Computed properties of ScZnAsO (R-3m)

ScZnAsO was built from YZnAsO (R-3m) by replacing Y by Sc.

Structure relaxed by HSE06 in our DFT code. Relaxed separately: r2SCAN (our DFT code) and the machine-learned potential MACE-MPA-0.

Computing times, on virtual CPUs of a shared AMD EPYC server
Method | k-points | One run
HSE06 (our DFT code) | 8×8×8 | 43 s on 8 CPUs
r2SCAN (our DFT code) | 8×8×8 | 56 s on 1 CPU
r2SCAN+D3(BJ) (our DFT code) | 8×8×8 | 29 s on 1 CPU
MGGAC (VASP) | 8×8×8 | not given
HISS (our DFT code) | 5×5×5 | 44 s on 2 CPUs
MACE-MPA-0 | n/a | under 1 s on 1 CPU
One run is the wall time to compute the 8-atom cell from scratch, at fixed geometry with those k-points, plus any analysis of its bands, orbitals and charges, which differs between methods.

The crystal is trigonal (R-3m). Its primitive cell in JSON:
{"lattice_angstrom": [[1.9186, 3.3231, 0.0], [-1.9186, 3.3231, 0.0], [0.0, -2.2154, 9.8688]], "species": ["O", "O", "Zn", "Zn", "As", "As", "Sc", "Sc"], "fractional": [[0.1927, 0.1927, 0.5782], [0.8073, 0.8073, 0.4218], [0.3048, 0.3048, 0.9144], [0.6952, 0.6952, 0.0856], [0.3942, 0.3942, 0.1825], [0.6058, 0.6058, 0.8175], [0.1251, 0.1251, 0.3753], [0.8749, 0.8749, 0.6247]]}

Sc has 3 As at 2.92 and 4 O at 2.00 to 2.26 Å.

Property | HSE06 | r2SCAN | MACE-MPA-0
Band gap (eV) | 1.01 | 0.42 | n/a
Formation energy (eV/atom) | −1.781 | −1.841 | −1.698
Volume per atom (Å³) | 15.73 | 15.61 | 16.00
Bulk modulus (GPa) | n/a | n/a | 94
Harmonic-mean electron mass (m_e) | n/a | 1.002 | n/a
Harmonic-mean hole mass (m_e) | n/a | 0.29 | n/a

In HSE06 the gap is indirect. PBEsol in our DFT code disagrees on the band gap, giving 0.08 eV. The hybrid HISS in our DFT code disagrees on the band gap, giving 1.27 eV.

At 0 K, PBEsol in our DFT code finds no imaginary vibration at the zone centre.